Relaxed structures: Li2CdTe2

Hydrostatic pressure was applied to Li2CdTe2. The atoms and the lattice relaxed at each pressure.

Li2CdTe2 (P21/m), relaxed in r2SCAN (VASP):
{"group": "P2_1/m", "cell": {"a": 4.541, "b": 4.51, "c": 13.454, "beta": 91.97}, "sites": [["Cd", "2e", 0.2384, 0.25, 0.0001], ["Li", "2e", 0.147, 0.75, 0.346], ["Li", "2e", 0.2634, 0.25, 0.4975], ["Te", "2e", 0.2511, 0.75, 0.6227], ["Te", "2e", 0.279, 0.75, 0.1331]]}

Li2CdTe2 (P21/m), at 0.5 GPa, relaxed in r2SCAN (VASP):
{"group": "P2_1/m", "cell": {"a": 4.52, "b": 4.491, "c": 13.2, "beta": 92.65}, "sites": [["Cd", "2e", 0.2352, 0.25, 0.0004], ["Li", "2e", 0.1443, 0.75, 0.3464], ["Li", "2e", 0.2645, 0.25, 0.4972], ["Te", "2e", 0.2552, 0.75, 0.6243], ["Te", "2e", 0.2878, 0.75, 0.1357]]}

Li2CdTe2 (P21/m), at 0.5 GPa, relaxed in PBEsol (GPAW):
{"group": "P2_1/m", "cell": {"a": 4.392, "b": 4.399, "c": 13.192, "beta": 95.07}, "sites": [["Cd", "2e", 0.2312, 0.75, 0.0019], ["Li", "2e", 0.1792, 0.25, 0.3466], ["Li", "2e", 0.2554, 0.75, 0.4997], ["Te", "2e", 0.2801, 0.25, 0.6284], ["Te", "2e", 0.3136, 0.25, 0.1378]]}

Li2CdTe2 (P21/m), at 1 GPa, relaxed in r2SCAN (VASP):
{"group": "P2_1/m", "cell": {"a": 4.479, "b": 4.471, "c": 13.033, "beta": 92.41}, "sites": [["Cd", "2e", 0.2374, 0.25, 0.0005], ["Li", "2e", 0.1762, 0.75, 0.3525], ["Li", "2e", 0.2615, 0.25, 0.5], ["Te", "2e", 0.2563, 0.75, 0.6248], ["Te", "2e", 0.2836, 0.75, 0.138]]}

Li2CdTe2 (P21/m), at 1 GPa, relaxed in PBEsol (GPAW):
{"group": "P2_1/m", "cell": {"a": 4.374, "b": 4.383, "c": 13.027, "beta": 95.23}, "sites": [["Cd", "2e", 0.23, 0.75, 0.0022], ["Li", "2e", 0.1761, 0.25, 0.3475], ["Li", "2e", 0.2562, 0.75, 0.4997], ["Te", "2e", 0.2807, 0.25, 0.6295], ["Te", "2e", 0.3172, 0.25, 0.1398]]}

Li2CdTe2 (P21/m), at 1.5 GPa, relaxed in r2SCAN (VASP):
{"group": "P2_1/m", "cell": {"a": 4.457, "b": 4.451, "c": 12.883, "beta": 92.51}, "sites": [["Cd", "2e", 0.237, 0.25, 0.0006], ["Li", "2e", 0.1822, 0.75, 0.3543], ["Li", "2e", 0.2597, 0.25, 0.4999], ["Te", "2e", 0.2581, 0.75, 0.6257], ["Te", "2e", 0.2853, 0.75, 0.1398]]}

Li2CdTe2 (P21/m), at 1.5 GPa, relaxed in PBEsol (GPAW):
{"group": "P2_1/m", "cell": {"a": 4.356, "b": 4.368, "c": 12.892, "beta": 95.37}, "sites": [["Cd", "2e", 0.2291, 0.75, 0.0025], ["Li", "2e", 0.1734, 0.25, 0.3483], ["Li", "2e", 0.2569, 0.75, 0.4997], ["Te", "2e", 0.2812, 0.25, 0.6304], ["Te", "2e", 0.3201, 0.25, 0.1414]]}
